Relaxed structures: CoNi3Cu4

In CoNi3Cu4, one Co atom in 4 was replaced by Mn, Fe or Pt. All runs used one cell of 32 atoms, in which the atoms and the lattice relaxed.

Mn substituting for Co in CoNi3Cu4 (P-4m2), 1 in 4, spin-polarized, relaxed in r2SCAN:
{"group": "I-4m2", "cell": {"a": 7.122, "c": 14.012}, "sites": [["Co", "2b", 0, 0, 0.5], ["Co", "4f", 0, 0.5, 0.0003], ["Cu", "2c", 0, 0.5, 0.25], ["Cu", "2d", 0, 0.5, 0.75], ["Cu", "4e", 0, 0, 0.2488], ["Cu", "8g", 0.2474, 0.2474, 0.5], ["Cu", "8i", 0, 0.2488, 0.3732], ["Cu", "8i", 0, 0.2521, 0.8731], ["Mn", "2a", 0, 0, 0], ["Ni", "8h", 0.2498, 0.2502, 0.75], ["Ni", "8i", 0, 0.2501, 0.6254], ["Ni", "8i", 0, 0.2536, 0.1256]]}

Mn substituting for Co in CoNi3Cu4 (P-4m2), 1 in 4, spin-polarized, relaxed in PBEsol:
{"group": "I-4m2", "cell": {"a": 7.066, "c": 13.953}, "sites": [["Co", "2b", 0, 0, 0.5], ["Co", "4f", 0, 0.5, 0.5], ["Cu", "2c", 0, 0.5, 0.25], ["Cu", "2d", 0, 0.5, 0.75], ["Cu", "4e", 0, 0, 0.2493], ["Cu", "8g", 0.2481, 0.2481, 0.5], ["Cu", "8i", 0, 0.2494, 0.3741], ["Cu", "8i", 0, 0.2518, 0.8736], ["Mn", "2a", 0, 0, 0], ["Ni", "8h", 0.25, 0.25, 0.25], ["Ni", "8i", 0, 0.2497, 0.6236], ["Ni", "8i", 0, 0.2524, 0.124]]}

Fe substituting for Co in CoNi3Cu4 (P-4m2), 1 in 4, spin-polarized, relaxed in r2SCAN:
{"group": "I-4m2", "cell": {"a": 7.118, "c": 13.971}, "sites": [["Co", "2b", 0, 0, 0.5], ["Co", "4f", 0, 0.5, 0.5], ["Cu", "2c", 0, 0.5, 0.25], ["Cu", "2d", 0, 0.5, 0.75], ["Cu", "4e", 0, 0, 0.2496], ["Cu", "8g", 0.2485, 0.2485, 0.5], ["Cu", "8i", 0, 0.2501, 0.3735], ["Cu", "8i", 0, 0.2515, 0.8735], ["Fe", "2a", 0, 0, 0], ["Ni", "8h", 0.2496, 0.2504, 0.25], ["Ni", "8i", 0, 0.2487, 0.1238], ["Ni", "8i", 0, 0.2499, 0.6253]]}

Fe substituting for Co in CoNi3Cu4 (P-4m2), 1 in 4, spin-polarized, relaxed in PBEsol:
{"group": "I-4m2", "cell": {"a": 7.061, "c": 13.926}, "sites": [["Co", "2b", 0, 0, 0.5], ["Co", "4f", 0, 0.5, 0.5002], ["Cu", "2c", 0, 0.5, 0.25], ["Cu", "2d", 0, 0.5, 0.75], ["Cu", "4e", 0, 0, 0.2497], ["Cu", "8g", 0.2489, 0.2489, 0.5], ["Cu", "8i", 0, 0.2502, 0.3742], ["Cu", "8i", 0, 0.2514, 0.874], ["Fe", "2a", 0, 0, 0], ["Ni", "8h", 0.2497, 0.2503, 0.25], ["Ni", "8i", 0, 0.2494, 0.1229], ["Ni", "8i", 0, 0.2495, 0.6235]]}

Pt substituting for Co in CoNi3Cu4 (P-4m2), 1 in 4, spin-polarized, relaxed in r2SCAN:
{"group": "I-4m2", "cell": {"a": 7.172, "c": 13.933}, "sites": [["Co", "2b", 0, 0, 0.5], ["Co", "4f", 0, 0.5, 0.0004], ["Cu", "2c", 0, 0.5, 0.25], ["Cu", "2d", 0, 0.5, 0.75], ["Cu", "4e", 0, 0, 0.2498], ["Cu", "8g", 0.247, 0.247, 0.5], ["Cu", "8i", 0, 0.2483, 0.3734], ["Cu", "8i", 0, 0.2537, 0.8717], ["Ni", "8h", 0.25, 0.25, 0.25], ["Ni", "8i", 0, 0.2485, 0.6251], ["Ni", "8i", 0, 0.2559, 0.1277], ["Pt", "2a", 0, 0, 0]]}

Pt substituting for Co in CoNi3Cu4 (P-4m2), 1 in 4, spin-polarized, relaxed in PBEsol:
{"group": "I-4m2", "cell": {"a": 7.094, "c": 13.982}, "sites": [["Co", "2b", 0, 0, 0.5], ["Co", "4f", 0, 0.5, 0.0001], ["Cu", "2c", 0, 0.5, 0.25], ["Cu", "2d", 0, 0.5, 0.75], ["Cu", "4e", 0, 0, 0.2493], ["Cu", "8g", 0.2457, 0.2457, 0.5], ["Cu", "8i", 0, 0.2481, 0.3736], ["Cu", "8i", 0, 0.2539, 0.8723], ["Ni", "8h", 0.2498, 0.2502, 0.75], ["Ni", "8i", 0, 0.2492, 0.624], ["Ni", "8i", 0, 0.258, 0.1262], ["Pt", "2a", 0, 0, 0]]}
